Crystal record: Pt4Bi5P3 (R3)

Pt4Bi5P3 was derived from PtP2 (Pa-3) by replacing 62.5% of the P by Bi in an ordered pattern.

Method
The geometry is from PBEsol (Quantum ESPRESSO, 80 Ry cutoff) under symmetry constraints. Values from the machine-learned potential PET-OMat-S, r2SCAN (GPAW) and PBE (VASP) follow a separate relaxation.

Computing times, on virtual CPUs of a shared server
Method | k-points | One run
PBEsol (Quantum ESPRESSO) | 5×5×5 | 5.8 min on 8 CPUs
PBE (VASP) | 5×5×5 | not given
r2SCAN (GPAW) | 5×5×5 | not given
HSE06 (VASP) | 3×3×3 | not given
PET-OMat-S | n/a | under 1 s on 1 CPU
One run is the wall time to compute the 12-atom cell from scratch, at fixed geometry with those k-points, plus any analysis of its bands, orbitals and charges, which differs between methods.

The density of states is a broadened average over interpolated bands, and can be 20% or more from the value at the Fermi level itself. The formation energy's elemental references include orthorhombic P.

Structure
The crystal is trigonal, R3 (No. 146, hexagonal axes), with a = 9.135 Å, c = 10.632 Å. Its sites are Bi 3a (0, 0, 0.3696), 3a (0, 0, 0.6417), 9b (0.2568, 0.2524, 0.1230); P 9b (0.4155, 0.0906, 0.2091); Pt 3a (0, 0, 0.9711), 9b (0.4644, 0.0016, 0.0071).

Properties
Method | Formation energy (eV/atom) | Volume per atom (Å³) | Bulk modulus (GPa) | Density of states within 0.4 eV of E_F (states/eV per atom)
PBEsol | −0.287 | 21.34 | n/a | 0.30
PET-OMat-S | −0.255 | 22.22 | 103 | n/a
r2SCAN | n/a | 21.78 | n/a | 0.25
PBE | −0.266 | 22.22 | n/a | 0.34

It has no band gap in PBEsol, and the states at the Fermi level are mainly Bi p and Pt d.

Stability
At 0 K, PET-OMat-S finds no imaginary vibration at the zone centre. Its PBEsol energy of mixing from PtP2 and PtBi2 in the Pa-3 structure is +152 meV/atom.